Relaxed structures: FeCo2Ni

The amount of Zn in FeCo2Ni was varied, by putting it in place of one Ni atom in cells of 32 and 16 atoms. In each cell the atoms and the lattice relaxed.

Zn substituting for Ni in FeCo2Ni (P4/mmm), 12.5% Zn, spin-polarized, relaxed in PBE (VASP):
{"group": "I4/mmm", "cell": {"a": 10.012, "c": 7.12}, "sites": [["Co", "16k", 0.1249, 0.3751, 0.25], ["Co", "16m", 0.126, 0.126, 0.2523], ["Fe", "8i", 0, 0.2536, 0], ["Fe", "8j", 0, 0.2503, 0.5], ["Ni", "2b", 0, 0, 0.5], ["Ni", "4c", 0, 0.5, 0], ["Ni", "8h", 0.2498, 0.2498, 0], ["Zn", "2a", 0, 0, 0]]}

Zn substituting for Ni in FeCo2Ni (P4/mmm), 25% Zn, spin-polarized, relaxed in PBE (VASP):
{"group": "I4/mmm", "cell": {"a": 7.112, "c": 7.093}, "sites": [["Co", "16n", 0, 0.2519, 0.2512], ["Fe", "8h", 0.2465, 0.2465, 0.5], ["Ni", "2b", 0, 0, 0.5], ["Ni", "4c", 0, 0.5, 0], ["Zn", "2a", 0, 0, 0]]}
